Relaxed structures: RuIr3O8

In RuIr3O8, one Ir atom in 6 (site 2 of 2) was replaced by Sb or Bi. All runs used one cell of 24 atoms, in which the atoms and the lattice relaxed.

RuIr3O8 (Cmmm), relaxed in SCAN (VASP):
{"group": "Cmmm", "cell": {"a": 6.331, "b": 6.331, "c": 6.308}, "sites": [["Ir", "2a", 0, 0, 0], ["Ir", "4l", 0, 0.5, 0.2505], ["O", "4i", 0, 0.3088, 0], ["O", "4j", 0, 0.3071, 0.5], ["O", "8o", 0.1915, 0, 0.251], ["Ru", "2d", 0, 0, 0.5]]}

RuIr3O8 (Cmmm), relaxed in LDA (SIESTA):
{"group": "Cmmm", "cell": {"a": 6.258, "b": 6.262, "c": 6.259}, "sites": [["Ir", "2a", 0, 0, 0], ["Ir", "4l", 0, 0.5, 0.2506], ["O", "4i", 0, 0.309, 0], ["O", "4j", 0, 0.3076, 0.5], ["O", "8o", 0.1911, 0, 0.2511], ["Ru", "2d", 0, 0, 0.5]]}

Sb substituting for Ir (site 2 of 2) in RuIr3O8 (Cmmm), 1 in 6, relaxed in PBE (VASP):
{"group": "Immm", "cell": {"a": 6.442, "b": 6.472, "c": 12.738}, "sites": [["Ir", "2c", 0, 0, 0.5], ["Ir", "4j", 0, 0.5, 0.1252], ["Ir", "4j", 0, 0.5, 0.3725], ["O", "4e", 0.1888, 0.5, 0.5], ["O", "4f", 0.1913, 0.5, 0], ["O", "8l", 0, 0.192, 0.1275], ["O", "8l", 0, 0.1922, 0.3747], ["O", "8m", 0.195, 0.5, 0.2487], ["Ru", "4i", 0, 0, 0.2517], ["Sb", "2a", 0, 0, 0]]}

Sb substituting for Ir (site 2 of 2) in RuIr3O8 (Cmmm), 1 in 6, relaxed in SCAN (VASP):
{"group": "Immm", "cell": {"a": 6.352, "b": 6.399, "c": 12.634}, "sites": [["Ir", "2c", 0, 0, 0.5], ["Ir", "4j", 0, 0.5, 0.125], ["Ir", "4j", 0, 0.5, 0.3726], ["O", "4e", 0.1901, 0.5, 0.5], ["O", "4f", 0.1914, 0.5, 0], ["O", "8l", 0, 0.1914, 0.1253], ["O", "8l", 0, 0.1926, 0.375], ["O", "8m", 0.1942, 0.5, 0.2486], ["Ru", "4i", 0, 0, 0.2516], ["Sb", "2a", 0, 0, 0]]}

Sb substituting for Ir (site 2 of 2) in RuIr3O8 (Cmmm), 1 in 6, relaxed in LDA (SIESTA):
{"group": "Immm", "cell": {"a": 6.306, "b": 6.322, "c": 12.599}, "sites": [["Ir", "2c", 0, 0, 0.5], ["Ir", "4j", 0, 0.5, 0.1256], ["Ir", "4j", 0, 0.5, 0.3724], ["O", "4e", 0.1841, 0.5, 0.5], ["O", "4f", 0.1903, 0.5, 0], ["O", "8l", 0, 0.1921, 0.3753], ["O", "8l", 0, 0.1935, 0.1305], ["O", "8m", 0.1933, 0.5, 0.2486], ["Ru", "4i", 0, 0, 0.2525], ["Sb", "2a", 0, 0, 0]]}

Bi substituting for Ir (site 2 of 2) in RuIr3O8 (Cmmm), 1 in 6, relaxed in PBE (VASP):
{"group": "Immm", "cell": {"a": 6.491, "b": 6.554, "c": 12.892}, "sites": [["Bi", "2a", 0, 0, 0], ["Ir", "2c", 0, 0, 0.5], ["Ir", "4j", 0, 0.5, 0.1264], ["Ir", "4j", 0, 0.5, 0.3719], ["O", "4g", 0, 0.3261, 0], ["O", "4h", 0, 0.311, 0.5], ["O", "8l", 0, 0.306, 0.2508], ["O", "8m", 0.1925, 0, 0.3757], ["O", "8m", 0.1999, 0, 0.1398], ["Ru", "4i", 0, 0, 0.2548]]}

Bi substituting for Ir (site 2 of 2) in RuIr3O8 (Cmmm), 1 in 6, relaxed in SCAN (VASP):
{"group": "Immm", "cell": {"a": 6.411, "b": 6.458, "c": 12.785}, "sites": [["Bi", "2a", 0, 0, 0], ["Ir", "2c", 0, 0, 0.5], ["Ir", "4j", 0, 0.5, 0.1269], ["Ir", "4j", 0, 0.5, 0.3726], ["O", "4g", 0, 0.3252, 0], ["O", "4h", 0, 0.311, 0.5], ["O", "8l", 0, 0.3066, 0.2511], ["O", "8m", 0.1927, 0, 0.3759], ["O", "8m", 0.1988, 0, 0.1381], ["Ru", "4i", 0, 0, 0.2545]]}

Bi substituting for Ir (site 2 of 2) in RuIr3O8 (Cmmm), 1 in 6, relaxed in LDA (SIESTA):
{"group": "Immm", "cell": {"a": 6.341, "b": 6.404, "c": 12.735}, "sites": [["Bi", "2a", 0, 0, 0], ["Ir", "2c", 0, 0, 0.5], ["Ir", "4j", 0, 0.5, 0.1266], ["Ir", "4j", 0, 0.5, 0.3718], ["O", "4g", 0, 0.3288, 0], ["O", "4h", 0, 0.3114, 0.5], ["O", "8l", 0, 0.3074, 0.2509], ["O", "8m", 0.1925, 0, 0.3763], ["O", "8m", 0.2004, 0, 0.1412], ["Ru", "4i", 0, 0, 0.2556]]}
